Magnetic moments of Er2PrMn12 (Immm)

The starting structure is that of PrAl4 (Imm2), with the Pr on one of its sites replaced by Er, and Al replaced by Mn.

VASP relaxed the atoms and the lattice in PBE, with PBE PAW potentials (Mn_pv, Pr_3, Er_3), a 520 eV cutoff, Gaussian smearing of 0.1 eV and 7×7×7 k-points along the computed cell's own vectors. The spins are collinear and spin–orbit coupling is left out, so no moment has an orbital part. An atom's moment is the part within a sphere round it, so the atoms' moments needn't add up to the cell's. In a test, such moments on V to Ni lay typically 0.2 to 0.4 μB from measured ordered moments. In a test, a search of spin orders like the one below ended with antiparallel spins for three in four known antiferromagnets, and with parallel ones for seven in eight ferromagnets.

Computing times, on virtual CPUs of a shared Intel Xeon server
Method | k-points | Work | Runs | Total CPU time
PBE (VASP) | 7×7×7 | 1 cell of 15 atoms, relaxed | 8 | 21 h
A total includes any relaxation, mostly from another method's geometry, and further runs for band edges, spin states, other properties or references, whose cells and meshes can differ.

The 4f electrons of Pr are frozen in the core, as in Pr³⁺, so no computed moment includes theirs. By Hund's rules the free ion has 3.2 μB, from spin and orbit together, and a crystal's field can lower that. The 4f electrons of Er are frozen in the core, as in Er³⁺, so no computed moment includes theirs. By Hund's rules the free ion has 9 μB, from spin and orbit together, and a crystal's field can lower that. The PBE formation energy is against the pure elements, each relaxed by the same method, and has no fitted corrections. In a test on known compounds, such values lay typically 0.05 eV per atom from measured enthalpies, and over 0.18 in one case of ten.

The crystal is orthorhombic (Immm). Its 15-atom cell in extended XYZ format, in Å:
15
Lattice="3.9561 0 0 -1.9781 5.9251 4.7456 1.9781 -5.9251 4.7456" pbc="T T T"
Mn 0 0 5.92
Mn 0 0 3.584
Mn 1.978 0 2.452
Mn 1.978 0 7.052
Mn 0 1.979 7.087
Mn 3.956 -1.979 7.087
Mn 0 3.928 6.013
Mn 3.956 -3.928 6.013
Mn 0 3.928 3.491
Mn 3.956 -3.928 3.491
Mn 0 1.979 2.416
Mn 3.956 -1.979 2.416
Pr 0 0 0.006
Er 1.978 1.991 4.752
Er 1.978 -1.991 4.752

Spin moments in μB, without the 4f electrons of Pr and Er, in the same order of atoms:
PBE: −0.68 −0.68 0.94 0.94 0.82 0.82 −0.80 −0.80 −0.80 −0.80 0.82 0.82 0.02 0.03 0.03

Property | Method and value
Net spin moment of the 15-atom cell, without the 4f electrons of Pr and Er | PBE gives 0.78 μB
Formation energy | PBE gives 0.081 eV/atom
Volume | PBE gives 14.83 Å³ per atom

In PBE the state given has antiparallel spins that don't cancel, and no gap or one of under 0.1 eV. Its spins started with sizes of 4 μB on Mn. The crystal was first relaxed from a start with parallel spins, and two other patterns of signs were then tried at that geometry. The lower lay 1 meV per atom of Mn below the first state, so it was relaxed in its turn and is the one given. The first had no atom with a moment of 0.1 μB or more, with a net moment of 0.01 μB for this cell. So small a difference leaves the true order open. The relaxation kept the symmetry of the atoms and their starting spins. Any distortions of under 0.02 Å were then averaged out. The crystal started in the space group Imm2 and ended in Immm. That change may belong to this one state at 0 K, and need not be seen in a sample.

As the formation energy is positive, the crystal is unstable against its elements in this method.